Relaxed structures: Li2NiO2

In Li2NiO2, every Ni atom was replaced by Mn, Fe or Pt. Each began in the structure of Li2NiO2, and the atoms and the lattice relaxed within its symmetry.

Li2NiO2 (Immm), relaxed in PBEsol (our DFT code):
{"group": "Immm", "cell": {"a": 2.763, "b": 3.791, "c": 8.742}, "sites": [["Li", "4j", 0, 0.5, 0.3068], ["Ni", "2d", 0, 0.5, 0], ["O", "4i", 0, 0, 0.3571]]}

Li2NiO2 (Immm), relaxed in rev-vdW-DF2 (CP2K):
{"group": "Immm", "cell": {"a": 2.793, "b": 3.831, "c": 8.828}, "sites": [["Li", "4j", 0, 0.5, 0.309], ["Ni", "2d", 0, 0.5, 0], ["O", "4i", 0, 0, 0.3566]]}

Li2MnO2 (Immm), spin-polarized, not the ground state, relaxed in PBEsol (our DFT code):
{"group": "Immm", "cell": {"a": 2.794, "b": 3.846, "c": 8.93}, "sites": [["Li", "4j", 0, 0.5, 0.3071], ["Mn", "2d", 0, 0.5, 0], ["O", "4i", 0, 0, 0.355]]}

Li2FeO2 (Immm), spin-polarized, relaxed in PBEsol (our DFT code):
{"group": "Immm", "cell": {"a": 2.729, "b": 3.861, "c": 8.866}, "sites": [["Fe", "2d", 0, 0.5, 0], ["Li", "4j", 0, 0.5, 0.307], ["O", "4i", 0, 0, 0.3547]]}

Li2PtO2 (Immm), relaxed in PBEsol (our DFT code):
{"group": "Immm", "cell": {"a": 3.074, "b": 3.801, "c": 8.878}, "sites": [["Li", "4j", 0, 0.5, 0.3111], ["O", "4i", 0, 0, 0.3498], ["Pt", "2d", 0, 0.5, 0]]}

Li2PtO2 (Immm), relaxed in rev-vdW-DF2 (CP2K):
{"group": "Immm", "cell": {"a": 3.108, "b": 3.852, "c": 8.987}, "sites": [["Li", "4j", 0, 0.5, 0.3145], ["O", "4i", 0, 0, 0.3488], ["Pt", "2d", 0, 0.5, 0]]}

Li2PtO2 (Immm), held on the lattice of Li2NiO2, relaxed in PBEsol (our DFT code):
{"group": "Immm", "cell": {"a": 2.763, "b": 3.791, "c": 8.742}, "sites": [["Li", "4j", 0, 0.5, 0.3178], ["O", "4i", 0, 0, 0.3357], ["Pt", "2d", 0, 0.5, 0]]}
